Relaxed structures: InP

One point defect at a time was put into InP: In vacancy; P interstitial; In interstitial. The perfect cell has 32 atoms. Its lattice was held, and the atoms relaxed.

A neutral In vacancy in InP (F-43m), 32-atom cell, spin-polarized, relaxed in PBEsol (VASP):
{"group": "I-43m", "cell": {"a": 11.758}, "sites": [["In", "6b", 0, 0, 0.5], ["In", "24g", 0.0024, 0.2456, 0.2456], ["P", "8c", 0.1144, 0.1144, 0.1144], ["P", "24g", 0.1254, 0.3739, 0.3739]]}

A neutral P interstitial in InP (F-43m), 32-atom cell, relaxed in PBEsol (VASP):
33
Lattice="5.8789 -5.8789 -5.8789 5.8789 5.8789 5.8789 5.8789 -5.8789 5.8789" pbc="T T T"
In 8.668 -5.799 -2.933
P 6.475 -2.343 -1.57
P 10.23 -1.578 -1.465
P 7.3 -4.399 -1.224
P 4.42 -1.518 -1.224
In 8.912 -3.009 0.189
In 5.809 0.094 0.189
P 10.391 -4.519 1.532
P 7.345 -1.473 1.505
In 11.791 -8.785 2.007
In 8.898 -6.029 2.946
In 5.85 -2.969 2.921
In 11.815 -2.941 2.895
In 14.474 -6.102 3.026
In 8.809 -0.009 2.976
P 7.378 -4.484 4.303
P 4.335 -1.441 4.303
P 10.39 -1.441 4.333
P 7.377 1.571 4.333
P 13.12 -4.467 4.414
In 8.922 -2.999 5.645
In 5.82 0.104 5.645
In 14.623 -2.941 5.726
In 11.663 -0.018 6.015
In 8.801 2.845 6.015
P 7.498 -1.32 6.866
P 16.036 -4.541 7.117
P 13.255 -1.5 7.3
P 7.318 4.437 7.3
P 10.178 -4.306 7.411
P 10.17 1.352 7.518
In 11.756 -2.883 8.774
In 11.756 -0.074 11.605

A neutral In interstitial in InP (F-43m), 32-atom cell, relaxed in PBEsol (VASP):
{"group": "I-43m", "cell": {"a": 11.758}, "sites": [["In", "2a", 0, 0, 0], ["In", "8c", 0.2439, 0.2439, 0.2439], ["In", "12d", 0, 0.25, 0.5], ["In", "12e", 0, 0, 0.2602], ["P", "8c", 0.1315, 0.1315, 0.8685], ["P", "24g", 0.1224, 0.3745, 0.6255]]}
